Relaxed structures: NaBr

In NaBr, a fraction x of the Na atoms was replaced by Rb. Every composition used one cell of 8 atoms with 4 of these sites, and the atoms and the lattice relaxed.

NaBr (Fm-3m), relaxed in PBE+D4 (CP2K):
{"group": "Fm-3m", "cell": {"a": 5.99}, "sites": [["Br", "4b", 0, 0, 0.5], ["Na", "4a", 0, 0, 0]]}

RbNa3Br4 (Pm-3m), relaxed in LDA (Quantum ESPRESSO):
{"group": "Pm-3m", "cell": {"a": 6.118}, "sites": [["Br", "1b", 0.5, 0.5, 0.5], ["Br", "3d", 0, 0, 0.5], ["Na", "3c", 0, 0.5, 0.5], ["Rb", "1a", 0, 0, 0]]}

RbNa3Br4 (Pm-3m), relaxed in PBE+D4 (CP2K):
{"group": "Pm-3m", "cell": {"a": 6.346}, "sites": [["Br", "1b", 0.5, 0.5, 0.5], ["Br", "3d", 0, 0, 0.5], ["Na", "3c", 0, 0.5, 0.5], ["Rb", "1a", 0, 0, 0]]}

RbNaBr2 (P4/mmm), relaxed in PBEsol (VASP):
{"group": "P4/mmm", "cell": {"a": 4.598, "c": 6.496}, "sites": [["Br", "1b", 0, 0, 0.5], ["Br", "1c", 0.5, 0.5, 0], ["Na", "1d", 0.5, 0.5, 0.5], ["Rb", "1a", 0, 0, 0]]}

RbNaBr2 (P4/mmm), relaxed in LDA (Quantum ESPRESSO):
{"group": "P4/mmm", "cell": {"a": 4.491, "c": 6.344}, "sites": [["Br", "1b", 0, 0, 0.5], ["Br", "1c", 0.5, 0.5, 0], ["Na", "1d", 0.5, 0.5, 0.5], ["Rb", "1a", 0, 0, 0]]}

RbNaBr2 (P4/mmm), relaxed in PBE+D4 (CP2K):
{"group": "P4/mmm", "cell": {"a": 4.671, "c": 6.598}, "sites": [["Br", "1b", 0, 0, 0.5], ["Br", "1c", 0.5, 0.5, 0], ["Na", "1d", 0.5, 0.5, 0.5], ["Rb", "1a", 0, 0, 0]]}

Rb3NaBr4 (Pm-3m), unstable to distortion according to a learned potential, relaxed in LDA (Quantum ESPRESSO):
{"group": "Pm-3m", "cell": {"a": 6.523}, "sites": [["Br", "1a", 0, 0, 0], ["Br", "3c", 0, 0.5, 0.5], ["Na", "1b", 0.5, 0.5, 0.5], ["Rb", "3d", 0, 0, 0.5]]}

Rb3NaBr4 (Pm-3m), unstable to distortion according to a learned potential, relaxed in PBE+D4 (CP2K):
{"group": "Pm-3m", "cell": {"a": 6.804}, "sites": [["Br", "1a", 0, 0, 0], ["Br", "3c", 0, 0.5, 0.5], ["Na", "1b", 0.5, 0.5, 0.5], ["Rb", "3d", 0, 0, 0.5]]}

RbBr (Fm-3m), relaxed in LDA (Quantum ESPRESSO):
{"group": "Fm-3m", "cell": {"a": 6.663}, "sites": [["Br", "4b", 0, 0, 0.5], ["Rb", "4a", 0, 0, 0]]}
